Relaxed structures: YHfC4

The amount of Ca in YHfC4 was varied, by putting it in place of one Y atom in cells of 36 and 24 atoms. In each cell the atoms and the lattice relaxed.

Ca substituting for Y in YHfC4 (Pmmm), 16.7% Ca, relaxed in PBEsol (Quantum ESPRESSO):
{"group": "Cmmm", "cell": {"a": 7.254, "b": 12.296, "c": 8.169}, "sites": [["C", "8p", 0.2483, 0.1872, 0], ["C", "8q", 0.2495, 0.3759, 0.5], ["C", "16r", 0.2486, 0.3755, 0.1674], ["C", "16r", 0.25, 0.1876, 0.3336], ["Ca", "2a", 0, 0, 0], ["Hf", "4j", 0, 0.2495, 0.5], ["Hf", "8n", 0, 0.25, 0.1667], ["Y", "2b", 0, 0.5, 0], ["Y", "4k", 0, 0, 0.329], ["Y", "4l", 0, 0.5, 0.3331]]}

Ca substituting for Y in YHfC4 (Pmmm), 25% Ca, relaxed in PBEsol (Quantum ESPRESSO):
{"group": "Fmmm", "cell": {"a": 7.262, "b": 10.871, "c": 12.331}, "sites": [["C", "16j", 0.25, 0.25, 0.1879], ["C", "16n", 0.2484, 0, 0.1873], ["C", "32p", 0.2493, 0.1256, 0.3752], ["Ca", "4a", 0, 0, 0], ["Hf", "16m", 0, 0.125, 0.25], ["Y", "4b", 0, 0, 0.5], ["Y", "8h", 0, 0.2465, 0]]}
